Relaxed structures: LuIn3

In LuIn3, every In atom was replaced by Al or Tl. Each began in the structure of LuIn3, and the atoms and the lattice relaxed within its symmetry.

LuIn3 (Pm-3m), relaxed in LDA (GPAW):
{"group": "Pm-3m", "cell": {"a": 4.454}, "sites": [["In", "3c", 0, 0.5, 0.5], ["Lu", "1a", 0, 0, 0]]}

LuAl3 (Pm-3m), relaxed in PBEsol (VASP):
{"group": "Pm-3m", "cell": {"a": 4.15}, "sites": [["Al", "3c", 0, 0.5, 0.5], ["Lu", "1a", 0, 0, 0]]}

LuTl3 (Pm-3m), relaxed in PBEsol (VASP):
{"group": "Pm-3m", "cell": {"a": 4.644}, "sites": [["Lu", "1a", 0, 0, 0], ["Tl", "3c", 0, 0.5, 0.5]]}

LuTl3 (Pm-3m), relaxed in LDA (GPAW):
{"group": "Pm-3m", "cell": {"a": 4.568}, "sites": [["Lu", "1a", 0, 0, 0], ["Tl", "3c", 0, 0.5, 0.5]]}

LuTl3 (Pm-3m), relaxed in PW91 (SIESTA):
{"group": "Pm-3m", "cell": {"a": 4.764}, "sites": [["Lu", "1a", 0, 0, 0], ["Tl", "3c", 0, 0.5, 0.5]]}

LuTl3 (Pm-3m), held on the lattice of LuIn3, relaxed in PBEsol (VASP):
{"group": "Pm-3m", "cell": {"a": 4.524}, "sites": [["Lu", "1a", 0, 0, 0], ["Tl", "3c", 0, 0.5, 0.5]]}

LuTl3 (Pm-3m), held on the lattice of LuIn3, relaxed in LDA (GPAW):
{"group": "Pm-3m", "cell": {"a": 4.454}, "sites": [["Lu", "1a", 0, 0, 0], ["Tl", "3c", 0, 0.5, 0.5]]}

LuTl3 (Pm-3m), held on the lattice of LuIn3, relaxed in PW91 (SIESTA):
{"group": "Pm-3m", "cell": {"a": 4.618}, "sites": [["Lu", "1a", 0, 0, 0], ["Tl", "3c", 0, 0.5, 0.5]]}
